Relaxed structures from a DFT study of Sn on Zr's site in ZrSiO4 (I41/amd)

They can include metastable forms and reference structures, such as a clean host or a free molecule. Learned potentials proposed many of the starting structures, and made any amorphous part.

A periodic cell (O64Si16SnZr15, charge -1, net moment 1 μB), relaxed in DD-RSH-CAM:
96
Lattice="6.6226 -6.6226 5.988 6.6226 6.6226 5.988 -6.6226 -6.6226 5.988" pbc="T T T"
O -1.213 -1.65 2.676
O 1.213 -1.65 2.676
Si 0 -1.65 3.743
Zr 3.316 1.667 3.743
O 3.304 -2.858 4.159
O 3.302 -0.441 4.158
O 0 -2.862 4.811
O 0 -0.436 4.81
Zr 0.001 -4.96 5.247
Si 3.274 -1.649 5.237
O -4.513 -4.964 5.656
O -2.101 -4.958 5.665
O 2.101 -4.958 5.665
O 4.514 -4.964 5.656
O 2.102 1.659 5.665
O 4.514 1.664 5.656
O 2.052 -1.65 6.293
O 4.431 -1.648 6.352
Si -3.312 -4.96 6.737
Si 3.312 -4.96 6.737
Zr 0.001 -1.65 6.742
Sn 6.622 -1.649 6.737
Si 3.312 1.661 6.737
Zr 6.623 4.973 6.733
O 6.623 -3.842 7.122
O 6.623 0.542 7.122
O 0 -6.164 7.167
O 6.623 -6.221 7.182
O 0 -3.752 7.152
O 6.623 2.922 7.18
O -3.314 -6.171 7.809
O 3.314 -6.171 7.809
O -3.309 -3.758 7.818
O 3.309 -3.758 7.818
O 3.309 0.459 7.819
O 3.314 2.872 7.81
Zr -3.313 -8.272 8.229
Zr 3.313 -8.272 8.227
Si 0 -4.952 8.236
Si 6.623 -4.998 8.237
Zr 3.326 -1.649 8.236
Si 6.623 1.699 8.237
O -1.213 -8.272 8.619
O 1.214 -8.272 8.619
O -1.209 -1.649 8.657
O 1.21 -1.649 8.657
O 5.36 -1.65 8.774
O 7.885 -1.65 8.774
O 5.415 -4.969 9.316
O 7.831 -4.969 9.316
O -1.216 -4.938 9.298
O 1.217 -4.937 9.298
O 5.415 1.671 9.316
O 7.831 1.671 9.316
Si 0 -8.272 9.697
Zr 3.307 -4.956 9.73
Si 0 -1.649 9.731
Zr 3.307 1.658 9.731
Zr 9.938 1.657 9.732
Si 6.623 -1.65 9.765
O 3.32 -9.48 10.147
O 3.321 -7.064 10.146
O 3.288 -2.866 10.165
O 9.958 -2.866 10.165
O 3.289 -0.433 10.164
O 9.957 -0.433 10.164
O 0 -9.535 10.688
O 0 -7.01 10.689
O 0 -2.859 10.805
O 6.622 -2.862 10.844
O 0 -0.44 10.806
O 6.623 -0.436 10.843
Zr 0 -11.569 11.226
Si 3.349 -8.272 11.226
Zr 0 -4.975 11.226
Zr 6.623 -4.962 11.233
Si 3.303 -1.649 11.226
Si 9.943 -1.649 11.226
O 2.109 -4.959 11.644
O 4.521 -4.963 11.653
O 2.192 -8.271 12.341
O 4.572 -8.272 12.282
O 2.104 -1.649 12.311
O 4.514 -1.649 12.296
O 8.731 -1.65 12.295
O 11.143 -1.649 12.311
Si 3.311 -4.961 12.725
Zr 6.623 -1.649 12.725
O 6.623 -6.169 13.139
O 6.623 -3.758 13.155
O 3.314 -6.163 13.807
O 3.309 -3.751 13.797
Zr 3.298 -8.272 14.225
Si 6.623 -4.969 14.224
O 5.406 -4.984 15.286
O 7.84 -4.984 15.286

A periodic cell (O64Si16SnZr15, charge -2), relaxed in DD-RSH-CAM:
96
Lattice="6.6226 -6.6226 5.988 6.6226 6.6226 5.988 -6.6226 -6.6226 5.988" pbc="T T T"
O -1.221 -1.655 2.689
O 1.221 -1.655 2.688
Si 0 -1.652 3.743
Zr 3.317 1.669 3.743
O 3.283 -0.44 4.147
O 3.292 -2.858 4.15
O -0.001 -2.872 4.799
O 0 -0.429 4.796
Si 3.218 -1.648 5.228
Zr 0 -4.953 5.255
O -4.51 -4.962 5.65
O -2.101 -4.954 5.67
O 2.102 -4.954 5.67
O 4.511 -4.963 5.651
O 2.102 1.657 5.671
O 4.511 1.661 5.652
O 1.978 -1.653 6.253
O 4.319 -1.639 6.371
Si -3.315 -4.957 6.736
Si 3.315 -4.957 6.737
Sn 6.623 -1.648 6.737
Si 3.315 1.659 6.738
Zr 6.623 4.972 6.724
Zr 0.001 -1.651 6.75
O 6.623 -3.958 7.101
O 0 -3.755 7.148
O 6.625 0.65 7.104
O 6.623 -6.3 7.227
O 0 -6.162 7.176
O 6.622 2.992 7.217
O -3.317 -6.169 7.804
O 3.318 -6.17 7.804
O -3.312 -3.76 7.822
O 3.313 -3.76 7.822
O 3.309 0.465 7.825
O 3.318 2.873 7.804
Zr -3.319 -8.271 8.223
Zr 3.319 -8.271 8.22
Si 6.623 -5.056 8.247
Si 0 -4.948 8.239
Zr 3.335 -1.647 8.237
Si 6.623 1.754 8.246
O -1.219 -8.271 8.594
O 1.219 -8.271 8.594
O -1.212 -1.648 8.662
O 1.213 -1.648 8.662
O 7.938 -1.65 8.884
O 5.308 -1.65 8.884
O 5.414 -4.984 9.326
O 7.831 -4.983 9.326
O -1.226 -4.917 9.285
O 1.226 -4.917 9.286
O 5.415 1.686 9.325
O 7.831 1.687 9.326
Si 0 -8.272 9.671
Zr 3.305 -4.954 9.729
Si 0 -1.649 9.731
Zr 3.305 1.655 9.731
Zr 9.941 1.656 9.733
Si 6.623 -1.65 9.79
O 3.332 -9.48 10.138
O 3.34 -7.063 10.136
O 3.266 -2.876 10.178
O 9.981 -2.876 10.178
O 3.267 -0.423 10.177
O 9.979 -0.423 10.177
O 0 -9.588 10.576
O 0 -6.959 10.581
O 0 -2.863 10.8
O 0 -0.437 10.802
O 6.622 -2.867 10.869
O 6.623 -0.431 10.867
Zr 0 -11.56 11.224
Si 3.405 -8.271 11.216
Zr 0 -4.985 11.226
Zr 6.624 -4.968 11.24
Si 3.299 -1.649 11.223
Si 9.947 -1.649 11.223
O 2.113 -4.961 11.639
O 4.522 -4.967 11.659
O 4.646 -8.275 12.242
O 2.107 -1.649 12.316
O 4.512 -1.649 12.287
O 8.733 -1.649 12.286
O 11.139 -1.649 12.316
O 2.303 -8.262 12.359
Si 3.308 -4.964 12.726
Zr 6.623 -1.648 12.726
O 6.623 -6.165 13.133
O 6.623 -3.759 13.165
O 3.313 -6.158 13.813
O 3.305 -3.75 13.792
Zr 3.288 -8.271 14.225
Si 6.623 -4.974 14.227
O 5.396 -5.007 15.272
O 7.85 -5.007 15.272

A periodic cell (O64Si16SnZr15, charge +1, net moment 1 μB), relaxed in DD-RSH-CAM:
96
Lattice="6.6226 -6.6226 5.988 6.6226 6.6226 5.988 -6.6226 -6.6226 5.988" pbc="T T T"
O -1.204 -1.661 2.67
O 1.205 -1.661 2.671
Zr 3.31 1.654 3.742
Si 0 -1.651 3.751
O 3.354 -2.865 4.164
O 3.333 -0.45 4.169
O 0 -2.852 4.833
O 0 -0.441 4.82
Si 3.361 -1.658 5.245
Zr 0 -4.957 5.254
O -4.533 -4.968 5.66
O -2.112 -4.967 5.659
O 2.113 -4.967 5.659
O 4.535 -4.968 5.659
O 2.102 1.653 5.657
O 4.523 1.655 5.662
O 2.153 -1.656 6.325
O 4.597 -1.686 6.313
Si -3.319 -4.968 6.737
Si 3.321 -4.967 6.737
Zr -0.001 -1.651 6.727
Si 3.312 1.651 6.736
Zr 6.623 4.941 6.76
Sn 6.619 -1.598 6.875
O 6.624 -3.706 7.09
O 0 -6.172 7.155
O 6.624 -6.146 7.157
O 0 -3.753 7.158
O 6.623 0.44 7.159
O 6.624 2.847 7.163
O -3.326 -6.178 7.812
O 3.328 -6.178 7.812
O -3.314 -3.76 7.814
O 3.315 -3.76 7.814
O 3.324 0.44 7.811
O 3.307 2.86 7.815
Zr -3.331 -8.277 8.231
Zr 3.332 -8.277 8.23
Si 0.001 -4.963 8.232
Si 6.624 -4.904 8.212
Zr 3.3 -1.662 8.243
Si 6.623 1.647 8.249
O -1.221 -8.228 8.644
O 1.224 -8.22 8.639
O -1.205 -1.669 8.647
O 1.205 -1.67 8.647
O 5.414 -1.644 8.68
O 7.832 -1.644 8.678
O -1.204 -4.982 9.312
O 1.206 -4.981 9.312
O 5.419 -4.924 9.293
O 7.828 -4.924 9.293
O 5.417 1.653 9.32
O 7.83 1.653 9.32
Si 0.003 -8.137 9.648
Zr 3.314 -4.969 9.73
Si 0 -1.695 9.72
Zr 3.317 1.649 9.728
Zr 9.93 1.649 9.73
Si 6.623 -1.648 9.758
O 3.268 -9.488 10.15
O 3.291 -7.072 10.157
O 3.302 -2.865 10.151
O 9.945 -2.865 10.15
O 3.297 -0.451 10.155
O 9.951 -0.451 10.154
O -0.006 -9.553 10.6
O 0.004 -7.097 10.847
O 0 -2.887 10.808
O 6.624 -2.857 10.824
O 0 -0.496 10.814
O 6.624 -0.442 10.826
Zr 0.002 -11.737 11.226
Si 3.26 -8.282 11.231
Zr 0.001 -4.959 11.228
Zr 6.623 -4.966 11.223
Si 3.303 -1.66 11.231
Si 9.945 -1.659 11.229
O 4.522 -4.969 11.645
O 2.101 -4.967 11.651
O 2.019 -8.315 12.294
O 4.466 -8.279 12.313
O 2.092 -1.662 12.309
O 4.513 -1.659 12.304
O 8.734 -1.659 12.301
O 11.155 -1.661 12.308
Si 3.313 -4.971 12.724
Zr 6.624 -1.652 12.695
O 6.622 -6.178 13.14
O 6.626 -3.75 13.162
O 3.301 -6.183 13.799
O 3.318 -3.763 13.805
Zr 3.322 -8.286 14.231
Si 6.626 -4.974 14.22
O 5.422 -4.992 15.307
O 7.829 -5.004 15.305

A periodic cell (O64Si16SnZr15, charge +1, net moment 1 μB), relaxed in HSE06:
96
Lattice="6.6226 -6.6226 5.988 6.6226 6.6226 5.988 -6.6226 -6.6226 5.988" pbc="T T T"
O -1.22 -1.654 2.673
O 1.205 -1.652 2.672
Zr 3.313 1.656 3.745
Si -0.008 -1.642 3.753
O 3.332 -2.869 4.167
O 3.337 -0.442 4.17
O -0.004 -2.853 4.836
O -0.004 -0.42 4.82
Zr -0.002 -4.95 5.255
Si 3.349 -1.657 5.251
O -4.526 -4.967 5.667
O -2.093 -4.963 5.663
O 2.1 -4.964 5.661
O 4.533 -4.993 5.651
O 2.102 1.641 5.656
O 4.541 1.65 5.66
O 4.563 -1.683 6.349
O 2.122 -1.647 6.322
Si -3.306 -4.966 6.742
Si 3.323 -4.975 6.736
Zr -0.003 -1.65 6.733
Si 3.322 1.649 6.735
Zr 6.613 4.954 6.761
Sn 6.609 -1.587 6.873
O 0.005 -6.169 7.148
O 6.633 -3.686 7.07
O 6.629 0.451 7.149
O 6.63 -6.14 7.163
O 0.003 -3.744 7.174
O 6.628 2.864 7.155
O -3.32 -6.182 7.817
O 3.324 -6.188 7.819
O -3.293 -3.755 7.823
O 3.307 -3.759 7.812
O 3.339 0.432 7.809
O 3.311 2.867 7.811
Zr -3.331 -8.273 8.225
Zr 3.31 -8.281 8.232
Si 0.006 -4.971 8.239
Si 6.629 -4.888 8.209
Zr 3.297 -1.663 8.241
Si 6.626 1.663 8.244
O -1.234 -8.218 8.602
O 1.208 -8.246 8.633
O -1.215 -1.671 8.649
O 1.209 -1.664 8.649
O 5.409 -1.641 8.682
O 7.84 -1.628 8.685
O -1.201 -5.006 9.327
O 1.213 -5.004 9.328
O 5.415 -4.905 9.286
O 7.841 -4.906 9.29
O 5.415 1.663 9.316
O 7.842 1.665 9.316
Si -0.028 -8.276 9.657
Zr 3.32 -4.969 9.728
Si -0.002 -1.694 9.724
Zr 3.328 1.647 9.729
Zr 9.906 1.665 9.744
Si 6.624 -1.638 9.764
O 3.287 -2.876 10.15
O 3.269 -9.495 10.152
O 3.288 -7.066 10.163
O 9.948 -2.869 10.155
O 3.301 -0.444 10.151
O 9.96 -0.434 10.152
O -0.172 -9.711 10.486
O 0.003 -2.9 10.809
O 6.624 -2.856 10.824
O -0.021 -0.478 10.807
O 6.622 -0.418 10.824
O 0.003 -7.238 10.885
Zr 0.026 -11.698 11.241
Si 3.261 -8.284 11.237
Zr 0.009 -4.973 11.223
Zr 6.628 -4.948 11.212
Si 3.297 -1.66 11.226
Si 9.946 -1.651 11.231
O 4.536 -4.955 11.643
O 2.098 -4.983 11.659
O 2.037 -8.318 12.325
O 4.484 -8.277 12.313
O 2.077 -1.651 12.305
O 4.515 -1.661 12.294
O 11.16 -1.659 12.311
O 8.726 -1.643 12.3
Si 3.324 -4.964 12.726
Zr 6.622 -1.635 12.698
O 6.675 -3.736 13.144
O 6.596 -6.177 13.152
O 3.342 -6.172 13.817
O 3.311 -3.748 13.806
Zr 3.318 -8.286 14.234
Si 6.689 -4.953 14.204
O 7.878 -5.055 15.291
O 5.457 -4.872 15.303
